Relaxed structures: LiAl5O8

One point defect at a time was put into LiAl5O8: Al-on-Li antisite; O vacancy (next to 3 Al and 1 Li); O interstitial. The perfect cell has 56 atoms. Its lattice was held, and the atoms relaxed.

LiAl5O8 (P4332), relaxed in r2SCAN:
{"group": "P4_332", "cell": {"a": 7.906}, "sites": [["Al", "8c", 0.0021, 0.4979, 0.5021], ["Al", "12d", 0.1189, 0.625, 0.1311], ["Li", "4b", 0.125, 0.875, 0.375], ["O", "8c", 0.1147, 0.6147, 0.8853], ["O", "24e", 0.1148, 0.1326, 0.3846]]}

LiAl5O8 (P4332), relaxed in PBEsol:
{"group": "P4_332", "cell": {"a": 7.925}, "sites": [["Al", "8c", 0.0023, 0.4977, 0.5023], ["Al", "12d", 0.1188, 0.625, 0.1312], ["Li", "4b", 0.125, 0.875, 0.375], ["O", "8c", 0.1145, 0.6145, 0.8855], ["O", "24e", 0.115, 0.1322, 0.3847]]}

A neutral Al-on-Li antisite in LiAl5O8 (P4332), 56-atom cell, relaxed in r2SCAN:
{"group": "R32", "cell": {"a": 11.181, "c": 13.694}, "sites": [["Al", "3a", 0, 0, 0], ["Al", "6c", 0, 0, 0.3744], ["Al", "9d", 0, 0.5061, 0], ["Al", "9e", 0, 0.2434, 0.5], ["Al", "18f", 0.0019, 0.4993, 0.3747], ["Al", "18f", 0.0823, 0.9109, 0.1665], ["Li", "9e", 0, 0.7516, 0.5], ["O", "6c", 0, 0, 0.2395], ["O", "18f", 0.0069, 0.4947, 0.7552], ["O", "18f", 0.0075, 0.762, 0.2519], ["O", "18f", 0.013, 0.2558, 0.2461], ["O", "18f", 0.0767, 0.9217, 0.9142], ["O", "18f", 0.0789, 0.1749, 0.4143]]}

A neutral Al-on-Li antisite in LiAl5O8 (P4332), 56-atom cell, relaxed in PBEsol:
{"group": "R32", "cell": {"a": 11.207, "c": 13.726}, "sites": [["Al", "3a", 0, 0, 0], ["Al", "6c", 0, 0, 0.3744], ["Al", "9d", 0, 0.5062, 0], ["Al", "9e", 0, 0.2434, 0.5], ["Al", "18f", 0.002, 0.4992, 0.3746], ["Al", "18f", 0.0822, 0.9109, 0.1665], ["Li", "9e", 0, 0.7516, 0.5], ["O", "6c", 0, 0, 0.2394], ["O", "18f", 0.0067, 0.4948, 0.7553], ["O", "18f", 0.0073, 0.7616, 0.2516], ["O", "18f", 0.0131, 0.256, 0.246], ["O", "18f", 0.0768, 0.9218, 0.9142], ["O", "18f", 0.0792, 0.1751, 0.4143]]}

A neutral O vacancy (next to 3 Al and 1 Li) in LiAl5O8 (P4332), 56-atom cell, relaxed in r2SCAN:
55
Lattice="7.9063 0 0 0 7.9063 0 0 0 7.9063" pbc="T T T"
Al 3.939 3.973 0.018
Al 4.947 1.029 0.947
O 1.054 3.044 0.905
O 6.998 5.001 0.907
O 1.077 6.843 0.93
O 4.859 6.994 0.909
Li 6.926 2.963 0.983
Al 0.927 4.947 1.034
Al 2.926 6.967 0.985
O 3.043 0.909 1.052
O 6.845 0.935 1.067
O 4.885 2.888 1.061
O 2.886 5.022 1.075
Al 1.993 1.993 1.99
Al 5.835 5.838 2.028
Al 6.956 0.975 2.912
O 5.023 1.083 2.885
Al 5.005 3.063 2.948
O 1.059 4.884 2.885
O 3.041 6.825 2.891
O 0.907 1.046 3.037
O 6.845 2.888 3.022
O 3.057 3.066 3.037
Al 2.936 4.987 3.008
Li 0.966 6.917 2.954
O 6.836 6.977 3.043
Al 3.983 0.018 3.933
Al 0.01 3.94 3.971
Al 1.038 0.94 4.937
O 6.999 0.907 4.857
O 2.891 1.07 4.871
O 4.87 2.928 4.856
O 2.92 4.871 4.852
Al 6.915 6.867 4.888
O 1.076 2.888 5.016
Al 3.021 2.966 4.986
Li 4.934 4.94 4.996
O 6.974 5.02 5.022
O 0.915 6.997 4.993
O 5.015 6.973 5.027
Al 5.95 1.964 5.909
Al 1.964 5.918 5.943
O 0.929 1.067 6.84
O 2.895 3.029 6.833
O 6.84 6.838 6.833
Li 2.968 0.989 6.918
O 6.999 3.047 6.853
Al 6.871 4.897 6.927
Al 4.9 6.921 6.882
O 5.003 0.919 6.998
Al 0.991 2.917 6.963
O 0.914 4.863 6.994
O 5.021 5.017 6.975
O 3.048 6.859 6.991
Al 7.886 7.885 7.895

A neutral O vacancy (next to 3 Al and 1 Li) in LiAl5O8 (P4332), 56-atom cell, relaxed in PBEsol:
55
Lattice="7.9247 0 0 0 7.9247 0 0 0 7.9247" pbc="T T T"
Al 3.948 3.985 0.019
Al 4.959 1.031 0.949
O 1.054 3.053 0.909
O 7.011 5.011 0.909
O 1.079 6.859 0.935
O 4.87 7.012 0.91
Li 6.942 2.971 0.986
Al 0.928 4.96 1.038
Al 2.933 6.984 0.986
O 3.052 0.913 1.051
O 6.86 0.942 1.068
O 4.9 2.898 1.065
O 2.893 5.035 1.08
Al 1.998 1.999 1.996
Al 5.84 5.846 2.038
Al 6.974 0.976 2.918
O 5.036 1.089 2.89
O 1.063 4.898 2.893
O 3.047 6.842 2.897
O 0.91 1.045 3.045
O 6.863 2.894 3.025
O 3.066 3.074 3.046
Al 5.018 3.069 2.956
Al 2.944 5 3.016
Li 0.968 6.933 2.96
O 6.853 6.994 3.047
Al 3.995 0.02 3.94
Al 0.011 3.949 3.981
Al 1.041 0.941 4.949
O 7.017 0.908 4.866
O 2.899 1.073 4.885
O 4.883 2.939 4.867
O 2.931 4.882 4.865
Al 6.931 6.882 4.898
O 1.08 2.894 5.029
Al 3.029 2.973 4.998
Li 4.946 4.952 5.006
O 6.985 5.03 5.034
O 0.916 7.012 5.001
O 5.027 6.986 5.037
Al 5.965 1.968 5.922
Al 1.967 5.931 5.958
O 6.854 6.853 6.846
Li 2.975 0.991 6.934
O 0.934 1.068 6.855
O 2.901 3.033 6.85
O 7.016 3.053 6.872
Al 6.886 4.908 6.944
Al 4.911 6.937 6.898
O 5.012 0.92 7.012
Al 0.994 2.923 6.98
O 0.914 4.873 7.012
O 5.031 5.03 6.987
O 3.053 6.878 7.008
Al 7.903 7.902 7.912
